Relaxed structures: NbTi3Si4

Biaxial strain was applied to NbTi3Si4 in the (100) plane. Positive strain is tensile. Indices refer to the conventional cell of the ordered crystal (Pmmm). The atoms and the rest of the lattice relaxed, so that the only stress is the imposed one.

NbTi3Si4 (Pmmm), relaxed in PW91 (GPAW):
{"group": "Pmmm", "cell": {"a": 3.591, "b": 4.432, "c": 7.571}, "sites": [["Nb", "1f", 0.5, 0.5, 0], ["Si", "2r", 0, 0.5, 0.2546], ["Si", "2s", 0.5, 0, 0.251], ["Ti", "1a", 0, 0, 0], ["Ti", "1c", 0, 0, 0.5], ["Ti", "1h", 0.5, 0.5, 0.5]]}

NbTi3Si4 (Pmmm), -1.5% biaxial strain in the (100) plane, relaxed in PBE (VASP):
{"group": "Pmmm", "cell": {"a": 3.638, "b": 4.339, "c": 7.468}, "sites": [["Nb", "1f", 0.5, 0.5, 0], ["Si", "2r", 0, 0.5, 0.2551], ["Si", "2s", 0.5, 0, 0.2515], ["Ti", "1a", 0, 0, 0], ["Ti", "1c", 0, 0, 0.5], ["Ti", "1h", 0.5, 0.5, 0.5]]}

NbTi3Si4 (Pmmm), -1.5% biaxial strain in the (100) plane, relaxed in LDA (SIESTA):
{"group": "Pmmm", "cell": {"a": 3.585, "b": 4.216, "c": 7.424}, "sites": [["Nb", "1f", 0.5, 0.5, 0], ["Si", "2r", 0, 0.5, 0.2558], ["Si", "2s", 0.5, 0, 0.2526], ["Ti", "1a", 0, 0, 0], ["Ti", "1c", 0, 0, 0.5], ["Ti", "1h", 0.5, 0.5, 0.5]]}

NbTi3Si4 (Pmmm), -0.75% biaxial strain in the (100) plane, relaxed in PBE (VASP):
{"group": "Pmmm", "cell": {"a": 3.61, "b": 4.372, "c": 7.525}, "sites": [["Nb", "1f", 0.5, 0.5, 0], ["Si", "2r", 0, 0.5, 0.255], ["Si", "2s", 0.5, 0, 0.2513], ["Ti", "1a", 0, 0, 0], ["Ti", "1c", 0, 0, 0.5], ["Ti", "1h", 0.5, 0.5, 0.5]]}

NbTi3Si4 (Pmmm), -0.75% biaxial strain in the (100) plane, relaxed in LDA (SIESTA):
{"group": "Pmmm", "cell": {"a": 3.555, "b": 4.249, "c": 7.481}, "sites": [["Nb", "1f", 0.5, 0.5, 0], ["Si", "2r", 0, 0.5, 0.2556], ["Si", "2s", 0.5, 0, 0.2524], ["Ti", "1a", 0, 0, 0], ["Ti", "1c", 0, 0, 0.5], ["Ti", "1h", 0.5, 0.5, 0.5]]}

NbTi3Si4 (Pmmm), +0.75% biaxial strain in the (100) plane, relaxed in PBE (VASP):
{"group": "Pmmm", "cell": {"a": 3.561, "b": 4.438, "c": 7.639}, "sites": [["Nb", "1f", 0.5, 0.5, 0], ["Si", "2r", 0, 0.5, 0.2546], ["Si", "2s", 0.5, 0, 0.2511], ["Ti", "1a", 0, 0, 0], ["Ti", "1c", 0, 0, 0.5], ["Ti", "1h", 0.5, 0.5, 0.5]]}

NbTi3Si4 (Pmmm), +0.75% biaxial strain in the (100) plane, relaxed in LDA (SIESTA):
{"group": "Pmmm", "cell": {"a": 3.503, "b": 4.313, "c": 7.594}, "sites": [["Nb", "1f", 0.5, 0.5, 0], ["Si", "2r", 0, 0.5, 0.2553], ["Si", "2s", 0.5, 0, 0.2521], ["Ti", "1a", 0, 0, 0], ["Ti", "1c", 0, 0, 0.5], ["Ti", "1h", 0.5, 0.5, 0.5]]}

NbTi3Si4 (Pmmm), +1.5% biaxial strain in the (100) plane, relaxed in PBE (VASP):
{"group": "Pmmm", "cell": {"a": 3.538, "b": 4.471, "c": 7.696}, "sites": [["Nb", "1f", 0.5, 0.5, 0], ["Si", "2r", 0, 0.5, 0.2544], ["Si", "2s", 0.5, 0, 0.251], ["Ti", "1a", 0, 0, 0], ["Ti", "1c", 0, 0, 0.5], ["Ti", "1h", 0.5, 0.5, 0.5]]}

NbTi3Si4 (Pmmm), +1.5% biaxial strain in the (100) plane, relaxed in PW91 (GPAW):
{"group": "Pmmm", "cell": {"a": 3.543, "b": 4.499, "c": 7.684}, "sites": [["Nb", "1f", 0.5, 0.5, 0], ["Si", "2r", 0, 0.5, 0.2542], ["Si", "2s", 0.5, 0, 0.2508], ["Ti", "1a", 0, 0, 0], ["Ti", "1c", 0, 0, 0.5], ["Ti", "1h", 0.5, 0.5, 0.5]]}

NbTi3Si4 (Pmmm), +1.5% biaxial strain in the (100) plane, relaxed in LDA (SIESTA):
{"group": "Pmmm", "cell": {"a": 3.479, "b": 4.345, "c": 7.65}, "sites": [["Nb", "1f", 0.5, 0.5, 0], ["Si", "2r", 0, 0.5, 0.2551], ["Si", "2s", 0.5, 0, 0.252], ["Ti", "1a", 0, 0, 0], ["Ti", "1c", 0, 0, 0.5], ["Ti", "1h", 0.5, 0.5, 0.5]]}

NbTi3Si4 (Pmmm), +1.5% biaxial strain in the (100) plane, other dimensions held, relaxed in PBE (VASP):
{"group": "Pmmm", "cell": {"a": 3.585, "b": 4.471, "c": 7.696}, "sites": [["Nb", "1f", 0.5, 0.5, 0], ["Si", "2r", 0, 0.5, 0.2542], ["Si", "2s", 0.5, 0, 0.2508], ["Ti", "1a", 0, 0, 0], ["Ti", "1c", 0, 0, 0.5], ["Ti", "1h", 0.5, 0.5, 0.5]]}

NbTi3Si4 (Pmmm), +1.5% biaxial strain in the (100) plane, other dimensions held, relaxed in LDA (SIESTA):
{"group": "Pmmm", "cell": {"a": 3.527, "b": 4.345, "c": 7.65}, "sites": [["Nb", "1f", 0.5, 0.5, 0], ["Si", "2r", 0, 0.5, 0.255], ["Si", "2s", 0.5, 0, 0.252], ["Ti", "1a", 0, 0, 0], ["Ti", "1c", 0, 0, 0.5], ["Ti", "1h", 0.5, 0.5, 0.5]]}
